Crystal record: AlNbMo2 (Fm-3m)

AlNbMo2 was modelled from TiTaMo2 (Fm-3m; itself made from TiWMo2 by substitution) by replacing Ta by Nb, then replacing Ti by Al.

Structure relaxed by PBE in a DFT program. Relaxed separately: the machine-learned potential MACE-MPA-0.

Computing times, on virtual CPUs of a shared Intel Xeon (Granite Rapids) server
Method | k-points | One run
PBE | 9×9×9 | 11 s on 1 CPU
r2SCAN | 9×9×9 | 6.1 s on 1 CPU
MACE-MPA-0 | n/a | under 1 s on 1 CPU
One run is the wall time to compute the 4-atom cell from scratch, at fixed geometry with those k-points, plus any analysis of its bands, orbitals and charges, which differs between methods.

The density of states is a broadened average over interpolated bands, and can be 20% or more from the value at the Fermi level itself. PBE: This metal's shear constants change too much with the k-mesh or smearing to give. The Fermi velocity is from interpolated bands, which at times puts it 10 to 20% too low.

The crystal is cubic (Fm-3m). Its primitive cell in POSCAR format:
AlNbMo2
1.0
0 3.1805 3.1805
3.1805 0 3.1805
3.1805 3.1805 0
Al Mo Nb
1 2 1
Direct
0.5 0.5 0.5
0.25 0.25 0.25
0.75 0.75 0.75
0 0 0

At 0 K, PBE finds no imaginary vibration at the zone centre, though MACE-MPA-0 finds it unstable, with imaginary vibration in a supercell of 32 atoms (down to 65i cm⁻¹).

Property | PBE | MACE-MPA-0
Formation energy (eV/atom) | −0.036 | −0.040
Volume per atom (Å³) | 16.09 | 16.25
Bulk modulus (GPa) | 193 | 157
Density of states at E_F (states/eV per atom) | 0.87 | n/a
Mean Fermi velocity (10⁵ m/s) | 4.2 | n/a

It has no band gap in PBE, and the states at the Fermi level are mainly Mo d.